Relaxed structures: PdAu2In2Sb

In PdAu2In2Sb, every In atom was replaced by Al, Ag or Sn. Each began in the structure of PdAu2In2Sb, and the atoms and the lattice relaxed within its symmetry.

PdAu2Sn2Sb (P-4m2), unstable to distortion according to a learned potential, relaxed in LDA (VASP):
{"group": "P-4m2", "cell": {"a": 4.598, "c": 6.311}, "sites": [["Au", "2g", 0, 0.5, 0.256], ["Pd", "1d", 0, 0, 0.5], ["Sb", "1b", 0.5, 0.5, 0], ["Sn", "1a", 0, 0, 0], ["Sn", "1c", 0.5, 0.5, 0.5]]}

PdAu2Al2Sb (P-4m2), held on the lattice of PdAu2In2Sb, relaxed in LDA (VASP):
{"group": "P-4m2", "cell": {"a": 4.482, "c": 6.459}, "sites": [["Al", "1a", 0, 0, 0], ["Al", "1c", 0.5, 0.5, 0.5], ["Au", "2g", 0, 0.5, 0.2541], ["Pd", "1d", 0, 0, 0.5], ["Sb", "1b", 0.5, 0.5, 0]]}
